NaCaAsO4 (I-4)

NaCaAsO4 was built from NaMgAsO4 (I-4) by replacing Mg by Ca.

Method
VASP relaxed the cell in r2SCAN, with PBE PAW potentials (O, Na_pv, Ca_sv, As), a 520 eV cutoff, Gaussian smearing of 0.02 eV. That geometry also served for the hybrid HSE06 (VASP). A copy was also relaxed with PBEsol (VASP) and the machine-learned potential PET-OMat-S+D3(BJ).

Computing times, on virtual CPUs of a shared Intel Xeon server
Method | k-points | One run
r2SCAN (VASP) | 7×7×7 | 5.1 min on 2 CPUs
PBEsol (VASP) | 7×7×7 | 2.5 min on 1 CPU
SCAN (VASP) | 7×7×7 | 10 min on 2 CPUs
HSE06 (VASP) | 4×4×4 | 5 min on 16 CPUs
HSE12s (VASP) | 4×4×4 | 4.3 min on 16 CPUs
HSE06+BSE (VASP) | 7×7×7 | 27 min on 16 CPUs
PET-OMat-S+D3(BJ) | n/a | under 1 s on 1 CPU
One run is the wall time to compute the 7-atom cell from scratch, at fixed geometry with those k-points, plus any analysis of its bands, orbitals and charges, which differs between methods. The time of a method with +BSE in its name includes its semilocal bands and screening, but not the run whose gap it borrows.

Structure
Tetragonal, I-4 (No. 82), with a = 5.562 Å, c = 7.907 Å
O 8g (0.324, 0.183, 0.130)
Na 2a (0, 0, 0)
Ca 2b (0, 0, 1/2)
As 2d (1/2, 0, 1/4)

Na has 4 O at 2.31 Å; Ca has 4 O at 2.26 Å; As has 4 O at 1.70 Å.

Stability
At 0 K, PBEsol finds no imaginary vibration at the zone centre.

Properties
Property | Method and value
Band gap (eV) | r2SCAN gives 4.45, HSE06 gives 5.60, PBEsol gives 3.76
Formation energy (eV/atom) | r2SCAN gives −2.208, PBEsol gives −2.066
Volume per atom (Å³) | r2SCAN gives 17.47, PBEsol gives 17.63, PET-OMat-S+D3(BJ) gives 17.57
Mean static permittivity | PBEsol gives 5.2
Bulk modulus (GPa) | PBEsol gives 38, PET-OMat-S+D3(BJ) gives 38
Harmonic-mean electron mass (m_e) | r2SCAN gives 0.520, PBEsol gives 0.534
Mean electronic permittivity | PBEsol gives 2.49
Shear modulus (GPa) | PBEsol gives 11, PET-OMat-S+D3(BJ) gives 10
Debye temperature from elasticity (K) | PBEsol gives 260, PET-OMat-S+D3(BJ) gives 252

In r2SCAN the gap is indirect; the valence edge is mainly O p. Excitons were added by the Bethe-Salpeter equation (HSE06+BSE, in VASP), on PBEsol bands moved rigidly to the gap of HSE06. In tests, such excitons' binding energies lay up to 35% above those of published calculations. The ions are held still. In a polar crystal their screening weakens the real binding, at times severalfold if it is well under 1 eV. The equation's k-mesh and limited bands can put its refractive index 5% off, or 10% near the absorption edge. HSE06's gap is often 1 to 3 eV too narrow in a wide-gap crystal, and about 1 eV in a thin film, which puts the excitons too low by as much, and an index up to 15% too high. In HSE06+BSE, the lowest direct exciton's binding energy is 1.66 eV, the lowest bright exciton's energy is 5.12 eV and the mean refractive index at 589 nm is 1.66. The binding energy counts from the smallest direct gap, and that exciton is dark or weak.